Relaxed structures: Ta2VO6

In Ta2VO6, one Ta atom in 8 was replaced by Mo or W. All runs used one cell of 36 atoms, in which the atoms and the lattice relaxed.

Mo substituting for Ta in Ta2VO6 (P42/mnm), 1 in 8, spin-polarized, not the ground state, relaxed in r2SCAN:
36
Lattice="-4.7546 -4.7546 0 4.7593 -4.7593 0 -0.0023 4.757 9.0621" pbc="T T T"
O -3.283 -3.283 0.002
O -1.472 -1.472 0.002
V 0 0 0.13
O 3.76 -3.76 1.524
Ta 2.38 -2.38 1.524
O 0.999 -0.999 1.524
O 0.965 -5.72 1.571
O -0.961 -3.794 1.571
Ta -2.377 -2.377 1.578
O -1.413 -6.172 2.979
Ta 0.002 -4.757 2.995
O -3.34 -3.34 2.968
O 1.417 -3.342 2.979
O -1.415 -1.415 2.968
Mo 0 0 2.98
O 0.905 -5.659 4.539
O -0.9 -3.854 4.539
V -2.377 -2.377 4.509
V 2.38 -2.38 4.528
O 0.974 -0.974 4.572
O -0.974 0.974 4.572
Ta 0 0 5.955
Ta 0.002 -4.757 6.092
O 1.416 -3.344 6.089
O -1.414 -1.414 6.097
O 3.344 -1.416 6.089
O 1.414 1.414 6.097
O -0.956 -3.799 7.511
Ta -2.377 -2.377 7.516
O -3.799 -0.956 7.511
O 0.966 -0.966 7.47
O -0.966 0.966 7.47
Ta 2.38 -2.38 7.554
O -1.47 -1.47 9.041
V 0 0 9.031
O 1.47 1.47 9.041

Mo substituting for Ta in Ta2VO6 (P42/mnm), 1 in 8, spin-polarized, not the ground state, relaxed in PBEsol (doubtful):
36
Lattice="-4.7485 -4.7485 0 4.7682 -4.7682 0 -0.0099 4.7584 8.8804" pbc="T T T"
O -3.306 -3.306 0.012
O -1.443 -1.443 0.012
V 0 0 0.204
O 3.744 -3.744 1.387
O 1.024 -1.024 1.387
O 0.973 -5.722 1.494
O -0.953 -3.795 1.494
Ta -2.374 -2.374 1.572
Ta 2.384 -2.384 1.556
Mo 0 0 2.801
Ta 0.01 -4.758 2.93
O -1.396 -6.164 2.971
O 1.416 -3.353 2.971
O -3.331 -3.331 2.973
O -1.417 -1.417 2.973
V -2.374 -2.374 4.423
V 2.384 -2.384 4.448
O 0.97 -0.97 4.43
O -0.97 0.97 4.43
O 0.933 -5.682 4.457
O -0.914 -3.835 4.457
Ta 0 0 5.796
O 1.421 -3.347 5.942
O -1.419 -1.419 5.946
O 3.347 -1.421 5.942
O 1.419 1.419 5.946
Ta 0.01 -4.758 6.003
O 0.962 -0.962 7.347
O -0.962 0.962 7.347
O -0.943 -3.805 7.416
Ta -2.374 -2.374 7.39
Ta 2.384 -2.384 7.397
O -3.805 -0.943 7.416
V 0 0 8.85
O -1.443 -1.443 8.865
O 1.443 1.443 8.865

Mo substituting for Ta in Ta2VO6 (P42/mnm), 1 in 8, spin-polarized, not the ground state, relaxed in r2SCAN+rVV10:
36
Lattice="-4.7415 -4.7415 0 4.7471 -4.7471 0 -0.0028 4.7443 9.0425" pbc="T T T"
O -3.277 -3.277 0.002
O -1.465 -1.465 0.002
V 0 0 0.13
O 3.752 -3.752 1.516
Ta 2.374 -2.374 1.523
O 0.995 -0.995 1.516
O 0.963 -5.704 1.562
O -0.957 -3.784 1.562
Ta -2.371 -2.371 1.574
O -1.408 -6.155 2.976
Ta 0.003 -4.744 2.988
O -3.331 -3.331 2.965
O 1.413 -3.334 2.976
O -1.411 -1.411 2.965
Mo 0 0 2.979
O 0.906 -5.648 4.529
O -0.901 -3.841 4.529
V -2.371 -2.371 4.5
V 2.374 -2.374 4.519
O 0.977 -0.977 4.559
O -0.977 0.977 4.559
Ta 0 0 5.937
Ta 0.003 -4.744 6.079
O 1.412 -3.335 6.072
O -1.411 -1.411 6.079
O 3.335 -1.412 6.072
O 1.411 1.411 6.079
O -0.952 -3.79 7.502
Ta -2.371 -2.371 7.502
Ta 2.374 -2.374 7.539
O -3.79 -0.952 7.502
O 0.963 -0.963 7.456
O -0.963 0.963 7.456
O -1.462 -1.462 9.023
V 0 0 9.011
O 1.462 1.462 9.023

W substituting for Ta in Ta2VO6 (P42/mnm), 1 in 8, spin-polarized, not the ground state, relaxed in r2SCAN:
36
Lattice="-4.7623 -4.7623 0 4.7707 -4.7707 0 -0.0042 4.7665 9.0719" pbc="T T T"
O -3.28 -3.28 0.011
O -1.482 -1.482 0.011
V 0 0 0.08
Ta -2.381 -2.381 1.53
Ta 2.385 -2.385 1.528
O 0.984 -5.746 1.594
O -0.975 -3.787 1.594
O 3.783 -3.783 1.583
O 0.988 -0.988 1.583
O -1.403 -6.173 2.952
Ta 0.004 -4.766 3.005
O -3.383 -3.383 2.963
O 1.411 -3.36 2.952
O -1.379 -1.379 2.963
W 0 0 2.999
O 0.906 -5.668 4.545
O -0.898 -3.864 4.545
V -2.381 -2.381 4.514
V 2.385 -2.385 4.52
O 0.932 -0.932 4.539
O -0.932 0.932 4.539
Ta 0 0 6.023
Ta 0.004 -4.766 6.096
O 1.414 -3.357 6.113
O -1.414 -1.414 6.1
O 3.357 -1.414 6.113
O 1.414 1.414 6.1
O -0.965 -3.798 7.507
Ta -2.381 -2.381 7.528
Ta 2.385 -2.385 7.523
O -3.798 -0.965 7.507
O 0.973 -0.973 7.481
O -0.973 0.973 7.481
O -1.478 -1.478 9.054
V 0 0 9.064
O 1.478 1.478 9.054

W substituting for Ta in Ta2VO6 (P42/mnm), 1 in 8, spin-polarized, not the ground state, relaxed in PBEsol:
36
Lattice="-4.7495 -4.7495 0 4.7562 -4.7562 0 -0.0034 4.7528 8.9003" pbc="T T T"
O -3.303 -3.303 0.004
O -1.447 -1.447 0.004
V 0 0 0.064
O 0.969 -5.719 1.487
O -0.962 -3.787 1.487
Ta 2.378 -2.378 1.538
O 3.797 -3.797 1.551
Ta -2.375 -2.375 1.558
O 0.96 -0.96 1.551
Ta 0.003 -4.753 2.93
O -3.365 -3.365 2.934
O -1.384 -1.384 2.934
O -1.404 -6.16 2.958
O 1.411 -3.345 2.958
W 0 0 3.104
O 0.928 -5.678 4.446
O -0.922 -3.828 4.446
V -2.375 -2.375 4.43
O 1.046 -1.046 4.385
O -1.046 1.046 4.385
V 2.378 -2.378 4.498
Ta 0 0 5.799
O -1.415 -1.415 5.941
O 1.415 1.415 5.941
Ta 0.003 -4.753 5.993
O 1.41 -3.346 5.955
O 3.346 -1.41 5.955
O -0.965 -3.785 7.41
Ta -2.375 -2.375 7.384
Ta 2.378 -2.378 7.421
O -3.785 -0.965 7.41
O 0.965 -0.965 7.351
O -0.965 0.965 7.351
V 0 0 8.845
O -1.454 -1.454 8.898
O 1.454 1.454 8.898

W substituting for Ta in Ta2VO6 (P42/mnm), 1 in 8, spin-polarized, not the ground state, relaxed in r2SCAN+rVV10:
36
Lattice="-4.7496 -4.7496 0 4.7468 -4.7468 0 0.0014 4.7482 9.074" pbc="T T T"
O -3.277 -3.277 -0.001
O -1.473 -1.473 -0.001
V 0 0 0.044
Ta 2.373 -2.373 1.531
O 0.963 -5.713 1.576
O -0.966 -3.784 1.576
O 3.775 -3.775 1.573
Ta -2.375 -2.375 1.565
O 0.972 -0.972 1.573
O -1.409 -6.156 2.966
Ta -0.001 -4.748 2.995
O -3.347 -3.347 2.964
O 1.407 -3.34 2.966
O -1.403 -1.403 2.964
W 0 0 3.006
O 0.901 -5.651 4.545
O -0.904 -3.846 4.545
V -2.375 -2.375 4.514
V 2.373 -2.373 4.532
O 0.925 -0.925 4.537
O -0.925 0.925 4.537
Ta 0 0 6.039
Ta -0.001 -4.748 6.079
O 1.407 -3.34 6.111
O -1.411 -1.411 6.106
O 3.34 -1.407 6.111
O 1.411 1.411 6.106
O -0.961 -3.789 7.52
Ta -2.375 -2.375 7.528
O -3.789 -0.961 7.52
O 0.965 -0.965 7.481
O -0.965 0.965 7.481
Ta 2.373 -2.373 7.552
O -1.472 -1.472 9.063
V 0 0 9.067
O 1.472 1.472 9.063
